Relaxed structures: V5B2Si

A uniaxial stress strained V5B2Si along [001]. Positive strain is tensile. The atoms and the rest of the lattice relaxed, so that the only stress is the imposed one.

V5B2Si (I4/mcm), -2% uniaxial strain along [001], relaxed in r2SCAN (VASP):
{"group": "I4/mcm", "cell": {"a": 5.782, "c": 10.493}, "sites": [["B", "8h", 0.1154, 0.3846, 0], ["Si", "4a", 0, 0, 0.25], ["V", "4c", 0, 0, 0], ["V", "16l", 0.1695, 0.3305, 0.3619]]}

V5B2Si (I4/mcm), -2% uniaxial strain along [001], relaxed in PBEsol (VASP):
{"group": "I4/mcm", "cell": {"a": 5.752, "c": 10.447}, "sites": [["B", "8h", 0.116, 0.384, 0], ["Si", "4a", 0, 0, 0.25], ["V", "4c", 0, 0, 0], ["V", "16l", 0.1693, 0.3307, 0.3622]]}

V5B2Si (I4/mcm), -1% uniaxial strain along [001], relaxed in r2SCAN (VASP):
{"group": "I4/mcm", "cell": {"a": 5.769, "c": 10.6}, "sites": [["B", "8h", 0.1153, 0.3847, 0], ["Si", "4a", 0, 0, 0.25], ["V", "4c", 0, 0, 0], ["V", "16l", 0.1695, 0.3305, 0.3623]]}

V5B2Si (I4/mcm), -1% uniaxial strain along [001], relaxed in PBEsol (VASP):
{"group": "I4/mcm", "cell": {"a": 5.74, "c": 10.554}, "sites": [["B", "8h", 0.1158, 0.3842, 0], ["Si", "4a", 0, 0, 0.25], ["V", "4c", 0, 0, 0], ["V", "16l", 0.1694, 0.3306, 0.3626]]}

V5B2Si (I4/mcm), +1% uniaxial strain along [001], relaxed in r2SCAN (VASP):
{"group": "I4/mcm", "cell": {"a": 5.747, "c": 10.814}, "sites": [["B", "8h", 0.1151, 0.3849, 0], ["Si", "4a", 0, 0, 0.25], ["V", "4c", 0, 0, 0], ["V", "16l", 0.1697, 0.3303, 0.3632]]}

V5B2Si (I4/mcm), +1% uniaxial strain along [001], relaxed in PBEsol (VASP):
{"group": "I4/mcm", "cell": {"a": 5.717, "c": 10.767}, "sites": [["B", "8h", 0.1156, 0.3844, 0], ["Si", "4a", 0, 0, 0.25], ["V", "4c", 0, 0, 0], ["V", "16l", 0.1697, 0.3303, 0.3634]]}

V5B2Si (I4/mcm), +2% uniaxial strain along [001], relaxed in r2SCAN (VASP):
{"group": "I4/mcm", "cell": {"a": 5.736, "c": 10.921}, "sites": [["B", "8h", 0.115, 0.385, 0], ["Si", "4a", 0, 0, 0.25], ["V", "4c", 0, 0, 0], ["V", "16l", 0.1698, 0.3302, 0.3636]]}

V5B2Si (I4/mcm), +2% uniaxial strain along [001], relaxed in PBEsol (VASP):
{"group": "I4/mcm", "cell": {"a": 5.706, "c": 10.873}, "sites": [["B", "8h", 0.1154, 0.3846, 0], ["Si", "4a", 0, 0, 0.25], ["V", "4c", 0, 0, 0], ["V", "16l", 0.1699, 0.3301, 0.3639]]}

V5B2Si (I4/mcm), +2% uniaxial strain along [001], other dimensions held, relaxed in r2SCAN (VASP):
{"group": "I4/mcm", "cell": {"a": 5.758, "c": 10.921}, "sites": [["B", "8h", 0.1149, 0.3851, 0], ["Si", "4a", 0, 0, 0.25], ["V", "4c", 0, 0, 0], ["V", "16l", 0.1699, 0.3301, 0.3637]]}

V5B2Si (I4/mcm), +2% uniaxial strain along [001], other dimensions held, relaxed in PBEsol (VASP):
{"group": "I4/mcm", "cell": {"a": 5.728, "c": 10.873}, "sites": [["B", "8h", 0.1154, 0.3846, 0], ["Si", "4a", 0, 0, 0.25], ["V", "4c", 0, 0, 0], ["V", "16l", 0.1699, 0.3301, 0.364]]}
